Relaxed structures: MgRh2Zn3Si2

In MgRh2Zn3Si2, every Rh atom was replaced by Co, Ni or Cu. Each began in the structure of MgRh2Zn3Si2, and the atoms and the lattice relaxed within its symmetry.

MgRh2Zn3Si2 (P3m1), relaxed in PBEsol (VASP):
{"group": "P3m1", "cell": {"a": 4.053, "c": 8.288}, "sites": [["Mg", "1a", 0, 0, 0.0008], ["Rh", "1a", 0, 0, 0.3302], ["Rh", "1b", "1/3", "2/3", 0.8215], ["Si", "1c", "2/3", "1/3", 0.3208], ["Si", "1c", "2/3", "1/3", 0.8119], ["Zn", "1a", 0, 0, 0.6472], ["Zn", "1b", "1/3", "2/3", 0.1609], ["Zn", "1b", "1/3", "2/3", 0.502]]}

MgCo2Zn3Si2 (P3m1), relaxed in PBEsol (VASP):
{"group": "P3m1", "cell": {"a": 3.898, "c": 8.131}, "sites": [["Co", "1a", 0, 0, 0.3312], ["Co", "1b", "1/3", "2/3", 0.8173], ["Mg", "1a", 0, 0, 0], ["Si", "1c", "2/3", "1/3", 0.3229], ["Si", "1c", "2/3", "1/3", 0.8091], ["Zn", "1a", 0, 0, 0.647], ["Zn", "1b", "1/3", "2/3", 0.1668], ["Zn", "1b", "1/3", "2/3", 0.501]]}

MgNi2Zn3Si2 (P3m1), relaxed in PBEsol (VASP):
{"group": "P3m1", "cell": {"a": 3.977, "c": 7.914}, "sites": [["Mg", "1a", 0, 0, 0.999], ["Ni", "1a", 0, 0, 0.3319], ["Ni", "1b", "1/3", "2/3", 0.8193], ["Si", "1c", "2/3", "1/3", 0.3195], ["Si", "1c", "2/3", "1/3", 0.8075], ["Zn", "1a", 0, 0, 0.6505], ["Zn", "1b", "1/3", "2/3", 0.1673], ["Zn", "1b", "1/3", "2/3", 0.5002]]}

MgCu2Zn3Si2 (P3m1), unstable to distortion according to a learned potential, relaxed in PBEsol (VASP):
{"group": "P3m1", "cell": {"a": 4.005, "c": 8.575}, "sites": [["Cu", "1a", 0, 0, 0.3599], ["Cu", "1b", "1/3", "2/3", 0.8035], ["Mg", "1a", 0, 0, 0.0029], ["Si", "1c", "2/3", "1/3", 0.2861], ["Si", "1c", "2/3", "1/3", 0.8095], ["Zn", "1a", 0, 0, 0.6534], ["Zn", "1b", "1/3", "2/3", 0.1789], ["Zn", "1b", "1/3", "2/3", 0.5011]]}

MgCo2Zn3Si2 (P3m1), held on the lattice of MgRh2Zn3Si2, relaxed in r2SCAN (VASP):
{"group": "P3m1", "cell": {"a": 4.062, "c": 8.348}, "sites": [["Co", "1a", 0, 0, 0.3309], ["Co", "1b", "1/3", "2/3", 0.8133], ["Mg", "1a", 0, 0, 0.9981], ["Si", "1c", "2/3", "1/3", 0.3226], ["Si", "1c", "2/3", "1/3", 0.8097], ["Zn", "1a", 0, 0, 0.6458], ["Zn", "1b", "1/3", "2/3", 0.1731], ["Zn", "1b", "1/3", "2/3", 0.5016]]}

MgCo2Zn3Si2 (P3m1), held on the lattice of MgRh2Zn3Si2, relaxed in PBEsol (VASP):
{"group": "P3m1", "cell": {"a": 4.053, "c": 8.288}, "sites": [["Co", "1a", 0, 0, 0.3315], ["Co", "1b", "1/3", "2/3", 0.8134], ["Mg", "1a", 0, 0, 0.9989], ["Si", "1c", "2/3", "1/3", 0.3235], ["Si", "1c", "2/3", "1/3", 0.8082], ["Zn", "1a", 0, 0, 0.6454], ["Zn", "1b", "1/3", "2/3", 0.172], ["Zn", "1b", "1/3", "2/3", 0.5023]]}
